Relaxed structures: Sr3Ti2AlO9

One point defect at a time was put into Sr3Ti2AlO9: O vacancy (next to 2 Ti); O vacancy (next to 1 Al and 1 Ti); Ti vacancy. The perfect cell has 45 atoms. Its lattice was held, and the atoms relaxed.

Sr3Ti2AlO9 (P-3m1), relaxed in r2SCAN:
{"group": "P-3m1", "cell": {"a": 5.473, "c": 6.706}, "sites": [["Al", "1b", 0, 0, 0.5], ["O", "3e", 0, 0.5, 0], ["O", "6i", 0.1644, 0.3287, 0.3365], ["Sr", "1a", 0, 0, 0], ["Sr", "2d", "1/3", "2/3", 0.668], ["Ti", "2d", "1/3", "2/3", 0.177]]}

Sr3Ti2AlO9 (P-3m1), relaxed in PBEsol:
{"group": "P-3m1", "cell": {"a": 5.454, "c": 6.682}, "sites": [["Al", "1b", 0, 0, 0.5], ["O", "3e", 0, 0.5, 0], ["O", "6i", 0.1644, 0.3289, 0.3362], ["Sr", "1a", 0, 0, 0], ["Sr", "2d", "1/3", "2/3", 0.6682], ["Ti", "2d", "1/3", "2/3", 0.1768]]}

Sr3Ti2AlO9 (P-3m1), relaxed in r2SCAN+rVV10:
{"group": "P-3m1", "cell": {"a": 5.459, "c": 6.688}, "sites": [["Al", "1b", 0, 0, 0.5], ["O", "3e", 0, 0.5, 0], ["O", "6i", 0.1642, 0.3285, 0.3365], ["Sr", "1a", 0, 0, 0], ["Sr", "2d", "1/3", "2/3", 0.668], ["Ti", "2d", "1/3", "2/3", 0.177]]}

A neutral O vacancy (next to 2 Ti) in Sr3Ti2AlO9 (P-3m1), 45-atom cell, relaxed in r2SCAN:
{"group": "P-1", "cell": {"a": 8.656, "b": 8.656, "c": 8.656, "alpha": 66.41, "beta": 66.41, "gamma": 66.41}, "sites": [["Al", "1h", 0.5, 0.5, 0.5], ["Al", "2i", 0.1751, 0.165, 0.1675], ["O", "1f", 0.5, 0, 0.5], ["O", "1g", 0, 0.5, 0.5], ["O", "2i", 0.046, 0.7154, 0.8904], ["O", "2i", 0.0608, 0.2198, 0.3861], ["O", "2i", 0.1107, 0.9497, 0.2752], ["O", "2i", 0.1608, 0.1637, 0.6755], ["O", "2i", 0.1893, 0.6547, 0.1643], ["O", "2i", 0.2414, 0.3814, 0.0593], ["O", "2i", 0.2752, 0.1131, 0.9484], ["O", "2i", 0.2774, 0.6151, 0.4565], ["O", "2i", 0.3432, 0.819, 0.8408], ["O", "2i", 0.3882, 0.0498, 0.2237], ["O", "2i", 0.4042, 0.5468, 0.7303], ["O", "2i", 0.4408, 0.2829, 0.6093], ["Sr", "1a", 0, 0, 0], ["Sr", "2i", 0.1143, 0.4413, 0.768], ["Sr", "2i", 0.224, 0.8934, 0.5514], ["Sr", "2i", 0.3285, 0.3273, 0.3454], ["Sr", "2i", 0.442, 0.7852, 0.1153], ["Ti", "2i", 0.0618, 0.7272, 0.3942], ["Ti", "2i", 0.2535, 0.6164, 0.9372], ["Ti", "2i", 0.3916, 0.0588, 0.727]]}

A neutral O vacancy (next to 2 Ti) in Sr3Ti2AlO9 (P-3m1), 45-atom cell, relaxed in PBEsol:
{"group": "P-1", "cell": {"a": 8.625, "b": 8.625, "c": 8.625, "alpha": 66.41, "beta": 66.41, "gamma": 66.41}, "sites": [["Al", "1h", 0.5, 0.5, 0.5], ["Al", "2i", 0.1748, 0.1656, 0.1675], ["O", "1f", 0.5, 0, 0.5], ["O", "1g", 0, 0.5, 0.5], ["O", "2i", 0.0464, 0.7134, 0.8908], ["O", "2i", 0.0614, 0.2196, 0.3864], ["O", "2i", 0.1098, 0.9504, 0.2748], ["O", "2i", 0.1606, 0.1639, 0.6757], ["O", "2i", 0.1898, 0.6548, 0.1649], ["O", "2i", 0.2436, 0.3808, 0.0601], ["O", "2i", 0.2746, 0.1138, 0.9481], ["O", "2i", 0.2767, 0.6162, 0.4574], ["O", "2i", 0.343, 0.8196, 0.841], ["O", "2i", 0.3886, 0.0486, 0.2238], ["O", "2i", 0.406, 0.5463, 0.7308], ["O", "2i", 0.4399, 0.2833, 0.6092], ["Sr", "1a", 0, 0, 0], ["Sr", "2i", 0.1144, 0.4413, 0.7672], ["Sr", "2i", 0.224, 0.894, 0.5508], ["Sr", "2i", 0.3285, 0.3269, 0.3457], ["Sr", "2i", 0.442, 0.7855, 0.1154], ["Ti", "2i", 0.0619, 0.7272, 0.3935], ["Ti", "2i", 0.2545, 0.6159, 0.9375], ["Ti", "2i", 0.3911, 0.0586, 0.7271]]}

A neutral O vacancy (next to 2 Ti) in Sr3Ti2AlO9 (P-3m1), 45-atom cell, relaxed in r2SCAN+rVV10:
{"group": "P-1", "cell": {"a": 8.633, "b": 8.633, "c": 8.633, "alpha": 66.41, "beta": 66.41, "gamma": 66.41}, "sites": [["Al", "1h", 0.5, 0.5, 0.5], ["Al", "2i", 0.1748, 0.1651, 0.1676], ["O", "1f", 0.5, 0, 0.5], ["O", "1g", 0, 0.5, 0.5], ["O", "2i", 0.0462, 0.7152, 0.8904], ["O", "2i", 0.0608, 0.2198, 0.386], ["O", "2i", 0.1105, 0.95, 0.275], ["O", "2i", 0.1607, 0.1637, 0.6756], ["O", "2i", 0.1897, 0.6545, 0.1647], ["O", "2i", 0.2415, 0.3812, 0.0596], ["O", "2i", 0.2749, 0.1133, 0.9485], ["O", "2i", 0.2774, 0.6152, 0.4569], ["O", "2i", 0.3437, 0.819, 0.8409], ["O", "2i", 0.3881, 0.0497, 0.2237], ["O", "2i", 0.4049, 0.5466, 0.7302], ["O", "2i", 0.4408, 0.2831, 0.6092], ["Sr", "1a", 0, 0, 0], ["Sr", "2i", 0.1141, 0.4415, 0.7684], ["Sr", "2i", 0.2239, 0.8933, 0.5516], ["Sr", "2i", 0.3285, 0.3272, 0.3455], ["Sr", "2i", 0.4421, 0.7853, 0.1153], ["Ti", "2i", 0.0619, 0.7271, 0.394], ["Ti", "2i", 0.2542, 0.6161, 0.9374], ["Ti", "2i", 0.3916, 0.0588, 0.727]]}

A neutral O vacancy (next to 1 Al and 1 Ti) in Sr3Ti2AlO9 (P-3m1), 45-atom cell, relaxed in r2SCAN:
44
Lattice="5.4734 0 6.7058 -2.7367 4.7401 6.7058 -2.7367 -4.7401 6.7058" pbc="T T T"
Al 0.017 0.01 3.371
O 1.4 -0.726 4.448
O -0.054 1.639 4.43
O -1.35 -0.786 4.456
O -1.449 2.451 6.577
O 1.342 -2.355 6.666
O -1.396 -2.323 6.721
Sr 0.002 -0.032 6.711
O 2.726 0.034 6.706
Sr 5.431 0.002 6.772
Ti -0.057 -3.136 7.849
Ti -2.733 1.578 7.907
Ti 2.817 1.541 7.975
O -1.388 -3.959 8.942
Sr -2.68 -1.584 8.886
O 0.01 -1.578 8.945
Sr 2.725 -1.579 8.936
O -1.295 0.805 8.873
O 4.144 0.728 8.954
O 1.379 0.783 8.97
Sr -0.029 3.145 8.996
O -2.711 3.161 8.975
Al -0.011 -0.001 10.04
O -1.468 -0.744 11.095
O 2.784 -3.272 11.158
Sr 0.016 -3.172 11.171
O 1.314 -0.831 11.152
Sr 2.696 1.495 11.216
O 0.007 1.567 11.151
Sr -2.691 1.665 11.18
O 1.528 3.932 11.202
Ti 2.725 -1.588 12.226
Ti 0.006 3.16 12.264
Ti -2.592 -1.645 12.379
O -2.911 0.042 13.217
O 1.356 -2.374 13.421
Sr 0.046 0.032 13.38
O 2.698 0.007 13.392
O -1.361 -2.28 13.49
O 1.3 2.348 13.492
O -1.385 0.71 15.544
O 0.147 -1.587 15.825
O 1.415 0.694 15.79
Al -0.138 0.063 16.637

A neutral O vacancy (next to 1 Al and 1 Ti) in Sr3Ti2AlO9 (P-3m1), 45-atom cell, relaxed in PBEsol:
44
Lattice="5.4543 0 6.6816 -2.7272 4.7236 6.6816 -2.7272 -4.7236 6.6816" pbc="T T T"
Al 0.019 0.01 3.359
O -1.345 -0.783 4.442
O 1.4 -0.722 4.434
O -0.057 1.636 4.414
O -1.458 2.45 6.545
O 1.331 -2.346 6.639
O -1.398 -2.308 6.703
Sr 0.004 -0.037 6.687
O 2.712 0.039 6.677
Sr 5.411 0.002 6.754
Ti -0.052 -3.129 7.816
Ti 2.806 1.541 7.945
Ti -2.724 1.569 7.876
O -1.282 0.802 8.829
O -1.379 -3.947 8.91
Sr -2.666 -1.58 8.851
O 0.014 -1.578 8.913
Sr 2.714 -1.57 8.902
O 4.133 0.719 8.915
O 1.378 0.777 8.937
O -2.696 3.147 8.944
Sr -0.031 3.132 8.968
Al -0.012 -0.002 10.003
O 2.774 -3.258 11.122
Sr 0.016 -3.16 11.131
O 1.307 -0.83 11.113
O -1.471 -0.738 11.052
O 0.007 1.563 11.112
Sr -2.678 1.663 11.14
Sr 2.687 1.484 11.175
O 1.526 3.911 11.171
Ti 2.716 -1.587 12.181
Ti 0.013 3.153 12.221
Ti -2.591 -1.635 12.333
O -2.914 0.053 13.161
Sr 0.049 0.033 13.327
O 2.681 0.013 13.341
O 1.345 -2.363 13.37
O -1.362 -2.264 13.45
O 1.285 2.341 13.455
O -1.376 0.698 15.479
O 1.423 0.688 15.738
O 0.157 -1.592 15.773
Al -0.127 0.057 16.582

A neutral O vacancy (next to 1 Al and 1 Ti) in Sr3Ti2AlO9 (P-3m1), 45-atom cell, relaxed in r2SCAN+rVV10:
44
Lattice="5.4589 0 6.688 -2.7294 4.7275 6.688 -2.7294 -4.7275 6.688" pbc="T T T"
Al 0.017 0.009 3.361
O -1.345 -0.783 4.444
O 1.397 -0.723 4.436
O -0.057 1.634 4.416
O 1.337 -2.349 6.649
O -1.451 2.447 6.557
O -1.394 -2.316 6.705
Sr 0.003 -0.03 6.692
O 2.718 0.035 6.686
Sr 5.417 0.004 6.755
Ti -0.054 -3.129 7.828
Ti -2.726 1.573 7.885
Ti 2.808 1.538 7.952
O -1.288 0.804 8.847
O -1.383 -3.95 8.92
Sr -2.672 -1.581 8.862
O 0.011 -1.573 8.922
Sr 2.717 -1.575 8.912
O 4.135 0.725 8.929
O 1.375 0.779 8.946
Sr -0.028 3.138 8.97
O -2.704 3.153 8.952
Al -0.011 -0.001 10.012
O 2.78 -3.265 11.132
Sr 0.015 -3.162 11.14
O 1.309 -0.829 11.122
O -1.466 -0.74 11.064
O 0.007 1.562 11.121
Sr -2.683 1.662 11.149
Sr 2.688 1.49 11.184
O 1.527 3.918 11.176
Ti 2.718 -1.585 12.193
Ti 0.009 3.152 12.23
Ti -2.589 -1.639 12.342
O -2.903 0.045 13.183
Sr 0.043 0.03 13.344
O 1.349 -2.365 13.384
O 2.69 0.008 13.357
O -1.36 -2.276 13.454
O 1.293 2.341 13.46
O -1.378 0.709 15.505
O 0.147 -1.584 15.783
O 1.416 0.689 15.752
Al -0.132 0.061 16.597

A neutral Ti vacancy in Sr3Ti2AlO9 (P-3m1), 45-atom cell, relaxed in r2SCAN:
{"group": "R3", "cell": {"a": 9.48, "c": 20.117}, "sites": [["Al", "9b", 0.0088, 0.6755, 0.501], ["O", "9b", 0.0013, 0.5039, 0.5539], ["O", "9b", 0.0023, 0.8336, 0.4449], ["O", "9b", 0.0032, 0.5013, 0.221], ["O", "9b", 0.0068, 0.1676, 0.3323], ["O", "9b", 0.0081, 0.1818, 0.9956], ["O", "9b", 0.1544, 0.6746, 0.7835], ["O", "9b", 0.1619, 0.8262, 0.22], ["O", "9b", 0.1654, 0.0003, 0.6667], ["O", "9b", 0.1704, 0.1625, 0.7796], ["Sr", "3a", 0, 0, 0.2129], ["Sr", "3a", 0, 0, 0.5554], ["Sr", "3a", 0, 0, 0.8969], ["Sr", "9b", 0.0023, 0.317, 0.1088], ["Sr", "9b", 0.0133, 0.6672, 0.6695], ["Ti", "3a", 0, 0, 0.3898], ["Ti", "3a", 0, 0, 0.7274], ["Ti", "9b", 0.0044, 0.3348, 0.276]]}

A neutral Ti vacancy in Sr3Ti2AlO9 (P-3m1), 45-atom cell, relaxed in PBEsol:
{"group": "R3", "cell": {"a": 9.447, "c": 20.045}, "sites": [["Al", "9b", 0.0081, 0.6741, 0.501], ["O", "9b", 0.0019, 0.5041, 0.5544], ["O", "9b", 0.0028, 0.8339, 0.4451], ["O", "9b", 0.0035, 0.5016, 0.2213], ["O", "9b", 0.0054, 0.1672, 0.3326], ["O", "9b", 0.0056, 0.1796, 0.9964], ["O", "9b", 0.155, 0.672, 0.7824], ["O", "9b", 0.162, 0.8282, 0.2198], ["O", "9b", 0.166, 0.0021, 0.6665], ["O", "9b", 0.1694, 0.6723, 0.4461], ["Sr", "3a", 0, 0, 0.2124], ["Sr", "3a", 0, 0, 0.5554], ["Sr", "3a", 0, 0, 0.8972], ["Sr", "9b", 0.0001, 0.6806, 0.003], ["Sr", "9b", 0.0016, 0.3158, 0.1087], ["Ti", "3a", 0, 0, 0.3901], ["Ti", "3a", 0, 0, 0.7269], ["Ti", "9b", 0.0035, 0.3341, 0.2759]]}

A neutral Ti vacancy in Sr3Ti2AlO9 (P-3m1), 45-atom cell, relaxed in r2SCAN+rVV10:
{"group": "R3", "cell": {"a": 9.455, "c": 20.064}, "sites": [["Al", "9b", 0.0084, 0.675, 0.501], ["O", "9b", 0.0014, 0.504, 0.5541], ["O", "9b", 0.0023, 0.8334, 0.445], ["O", "9b", 0.0032, 0.5015, 0.2211], ["O", "9b", 0.0065, 0.1676, 0.3324], ["O", "9b", 0.0079, 0.1808, 0.9958], ["O", "9b", 0.1551, 0.6743, 0.7831], ["O", "9b", 0.1619, 0.8268, 0.2199], ["O", "9b", 0.1655, 0.0004, 0.6667], ["O", "9b", 0.1703, 0.6739, 0.4463], ["Sr", "3a", 0, 0, 0.2131], ["Sr", "3a", 0, 0, 0.5554], ["Sr", "3a", 0, 0, 0.8966], ["Sr", "9b", 0.0022, 0.3174, 0.1088], ["Sr", "9b", 0.013, 0.6671, 0.6694], ["Ti", "3a", 0, 0, 0.39], ["Ti", "3a", 0, 0, 0.7273], ["Ti", "9b", 0.0042, 0.3346, 0.276]]}
